Relaxed structures: Sr2SnO4

In Sr2SnO4, one O atom in 16 (site 2 of 3) was replaced by P, S or Se. All runs used one cell of 28 atoms, in which the atoms and the lattice relaxed.

P substituting for O (site 2 of 3) in Sr2SnO4 (P42/ncm), 1 in 16, spin-polarized, relaxed in r2SCAN:
28
Lattice="5.9954 0.0083 0 0.0083 5.9954 0 0 0 12.354" pbc="T T T"
Sr 1.233 1.769 1.102
O 4.876 1.882 1.07
O 1.128 4.122 1.07
Sr 4.771 4.234 1.102
P 2.998 0.004 2.246
O 0 0 3.183
Sn 4.583 1.589 3.188
O 3.002 3.002 3.183
Sn 1.421 4.414 3.188
O 0.004 2.998 3.602
Sr 1.637 1.365 4.952
Sr 4.366 4.639 4.952
O 4.23 1.236 5.189
O 1.774 4.767 5.189
O 1.209 1.793 7.273
O 4.794 4.211 7.273
Sr 4.616 1.622 7.516
Sr 1.388 4.382 7.516
O 2.998 0.004 8.893
O 0 0 9.27
Sn 1.494 1.508 9.251
O 3.002 3.002 9.27
Sn 4.51 4.496 9.251
O 0.004 2.998 9.66
Sr 4.343 1.35 11.058
Sr 1.66 4.654 11.058
O 1.786 1.216 11.226
O 4.217 4.788 11.226

P substituting for O (site 2 of 3) in Sr2SnO4 (P42/ncm), 1 in 16, spin-polarized, relaxed in PBEsol:
28
Lattice="5.997 -0.0222 0 -0.0222 5.997 0 0 0 12.2114" pbc="T T T"
O 4.855 1.845 1.048
O 1.12 4.13 1.048
Sr 1.207 1.781 1.106
Sr 4.768 4.194 1.106
P 2.998 -0.011 2.118
O 0 0 3.143
O 2.987 2.987 3.143
Sn 4.56 1.55 3.162
Sn 1.415 4.424 3.162
O -0.011 2.998 3.589
Sr 1.642 1.346 4.882
Sr 4.333 4.629 4.882
O 4.183 1.173 5.148
O 1.792 4.801 5.148
O 1.172 1.816 7.171
O 4.803 4.159 7.171
Sr 4.619 1.609 7.435
Sr 1.356 4.366 7.435
O 2.998 -0.011 8.764
Sn 1.483 1.504 9.146
Sn 4.492 4.47 9.146
O 0 0 9.16
O 2.987 2.987 9.16
O -0.011 2.998 9.593
Sr 4.318 1.308 10.931
Sr 1.657 4.666 10.931
O 1.8 1.188 11.117
O 4.175 4.787 11.117

P substituting for O (site 2 of 3) in Sr2SnO4 (P42/ncm), 1 in 16, spin-polarized, relaxed in r2SCAN+rVV10:
28
Lattice="5.9708 0.0063 0 0.0063 5.9708 0 0 0 12.3257" pbc="T T T"
Sr 1.228 1.761 1.103
O 4.851 1.869 1.063
O 1.126 4.108 1.063
Sr 4.75 4.216 1.103
P 2.985 0.003 2.232
O 0 0 3.174
Sn 4.562 1.579 3.18
O 2.989 2.989 3.174
Sn 1.416 4.398 3.18
O 0.003 2.985 3.589
Sr 1.626 1.363 4.94
Sr 4.351 4.615 4.94
O 4.214 1.232 5.18
O 1.763 4.745 5.18
O 1.207 1.782 7.254
O 4.77 4.195 7.254
Sr 4.592 1.61 7.5
Sr 1.385 4.367 7.5
O 2.985 0.003 8.876
O 0 0 9.249
Sn 1.487 1.501 9.231
O 2.989 2.989 9.249
Sn 4.49 4.476 9.231
O 0.003 2.985 9.637
Sr 4.329 1.347 11.034
Sr 1.648 4.63 11.034
O 1.775 1.213 11.205
O 4.202 4.764 11.205

S substituting for O (site 2 of 3) in Sr2SnO4 (P42/ncm), 1 in 16, relaxed in r2SCAN:
28
Lattice="5.9884 0.054 0 0.054 5.9884 0 0 0 12.2858" pbc="T T T"
Sr 1.278 1.743 1.133
O 4.868 1.9 1.082
O 1.175 4.142 1.082
Sr 4.764 4.299 1.133
S 2.994 0.027 2.37
Sn 4.598 1.631 3.149
Sn 1.444 4.411 3.149
O 0 0 3.173
O 3.021 3.021 3.173
O 0.027 2.994 3.573
Sr 1.647 1.374 4.89
Sr 4.395 4.668 4.89
O 4.224 1.257 5.127
O 1.818 4.786 5.127
O 1.217 1.804 7.223
O 4.826 4.238 7.223
Sr 4.623 1.656 7.45
Sr 1.419 4.386 7.45
O 2.994 0.027 8.817
O 0 0 9.219
Sn 1.507 1.514 9.198
O 3.021 3.021 9.219
Sn 4.536 4.528 9.198
O 0.027 2.994 9.624
Sr 4.363 1.396 10.993
Sr 1.679 4.646 10.993
O 1.805 1.216 11.173
O 4.237 4.826 11.173

S substituting for O (site 2 of 3) in Sr2SnO4 (P42/ncm), 1 in 16, relaxed in PBEsol:
28
Lattice="5.9936 0.0401 0 0.0401 5.9936 0 0 0 12.1466" pbc="T T T"
Sr 1.264 1.753 1.122
O 4.878 1.901 1.054
O 1.155 4.132 1.054
Sr 4.77 4.281 1.122
S 2.997 0.02 2.284
O 0 0 3.142
Sn 4.594 1.617 3.118
O 3.017 3.017 3.142
Sn 1.439 4.416 3.118
O 0.02 2.997 3.578
Sr 1.66 1.357 4.828
Sr 4.374 4.676 4.828
O 4.191 1.215 5.084
O 1.842 4.819 5.084
O 1.185 1.831 7.123
O 4.848 4.202 7.123
Sr 4.636 1.659 7.368
Sr 1.398 4.375 7.368
O 2.997 0.02 8.677
O 0 0 9.114
Sn 1.503 1.513 9.092
O 3.017 3.017 9.114
Sn 4.53 4.52 9.092
O 0.02 2.997 9.561
Sr 4.349 1.372 10.869
Sr 1.685 4.662 10.869
O 1.828 1.188 11.061
O 4.205 4.845 11.061

S substituting for O (site 2 of 3) in Sr2SnO4 (P42/ncm), 1 in 16, relaxed in r2SCAN+rVV10:
28
Lattice="5.9629 0.0527 0 0.0527 5.9629 0 0 0 12.2609" pbc="T T T"
Sr 1.274 1.734 1.131
O 4.842 1.887 1.075
O 1.174 4.129 1.075
Sr 4.742 4.281 1.131
S 2.981 0.026 2.365
Sn 4.578 1.623 3.141
Sn 1.438 4.393 3.141
O 0 0 3.163
O 3.008 3.008 3.163
O 0.026 2.981 3.563
Sr 1.636 1.372 4.881
Sr 4.38 4.644 4.881
O 4.209 1.254 5.12
O 1.807 4.762 5.12
O 1.214 1.794 7.205
O 4.801 4.222 7.205
Sr 4.599 1.644 7.436
Sr 1.417 4.372 7.436
O 2.981 0.026 8.802
O 0 0 9.2
Sn 1.5 1.508 9.18
O 3.008 3.008 9.2
Sn 4.515 4.508 9.18
O 0.026 2.981 9.603
Sr 4.349 1.394 10.972
Sr 1.667 4.622 10.972
O 1.795 1.213 11.154
O 4.221 4.803 11.154

Se substituting for O (site 2 of 3) in Sr2SnO4 (P42/ncm), 1 in 16, relaxed in r2SCAN:
28
Lattice="6.0479 0.0455 0 0.0455 6.0479 0 0 0 12.2375" pbc="T T T"
Sr 1.239 1.808 1.084
O 4.925 1.923 1.081
O 1.169 4.17 1.081
Sr 4.854 4.286 1.084
Se 3.024 0.023 2.22
O 0 0 3.209
Sn 4.653 1.652 3.168
O 3.047 3.047 3.209
Sn 1.441 4.442 3.168
O 0.023 3.024 3.593
Sr 1.674 1.373 4.875
Sr 4.419 4.721 4.875
O 4.243 1.242 5.127
O 1.85 4.852 5.127
O 1.208 1.839 7.194
O 4.886 4.254 7.194
Sr 4.676 1.675 7.434
Sr 1.418 4.419 7.434
O 3.024 0.023 8.772
O 0 0 9.18
Sn 1.516 1.531 9.155
O 3.047 3.047 9.18
Sn 4.578 4.562 9.155
O 0.023 3.024 9.607
Sr 4.378 1.377 10.943
Sr 1.715 4.716 10.943
O 1.833 1.214 11.116
O 4.26 4.88 11.116

Se substituting for O (site 2 of 3) in Sr2SnO4 (P42/ncm), 1 in 16, relaxed in PBEsol:
28
Lattice="6.0488 0.0293 0 0.0293 6.0488 0 0 0 12.1108" pbc="T T T"
Sr 1.224 1.815 1.075
O 4.926 1.916 1.051
O 1.152 4.162 1.051
Sr 4.854 4.263 1.075
Se 3.024 0.015 2.14
Sn 4.644 1.634 3.141
Sn 1.434 4.444 3.141
O 0 0 3.183
O 3.039 3.039 3.183
O 0.015 3.024 3.591
Sr 1.683 1.357 4.82
Sr 4.396 4.722 4.82
O 4.211 1.201 5.091
O 1.867 4.877 5.091
O 1.178 1.861 7.103
O 4.9 4.217 7.103
Sr 4.683 1.673 7.359
Sr 1.395 4.405 7.359
O 3.024 0.015 8.648
O 0 0 9.084
Sn 1.511 1.528 9.06
O 3.039 3.039 9.084
Sn 4.567 4.55 9.06
O 0.015 3.024 9.548
Sr 4.362 1.353 10.83
Sr 1.716 4.725 10.83
O 1.851 1.189 11.017
O 4.228 4.89 11.017

Se substituting for O (site 2 of 3) in Sr2SnO4 (P42/ncm), 1 in 16, relaxed in r2SCAN+rVV10:
28
Lattice="6.0226 0.044 0 0.044 6.0226 0 0 0 12.2094" pbc="T T T"
Sr 1.234 1.799 1.084
O 4.899 1.909 1.072
O 1.168 4.157 1.072
Sr 4.833 4.267 1.084
Se 3.011 0.022 2.212
O 0 0 3.198
Sn 4.632 1.642 3.16
O 3.033 3.033 3.198
Sn 1.435 4.424 3.16
O 0.022 3.011 3.582
Sr 1.663 1.37 4.864
Sr 4.404 4.696 4.864
O 4.227 1.238 5.119
O 1.839 4.828 5.119
O 1.204 1.829 7.175
O 4.862 4.238 7.175
Sr 4.652 1.663 7.418
Sr 1.415 4.404 7.418
O 3.011 0.022 8.753
Sn 1.509 1.524 9.135
Sn 4.557 4.543 9.135
O 0 0 9.159
O 3.033 3.033 9.159
O 0.022 3.011 9.585
Sr 4.364 1.375 10.92
Sr 1.702 4.692 10.92
O 1.823 1.21 11.095
O 4.244 4.856 11.095
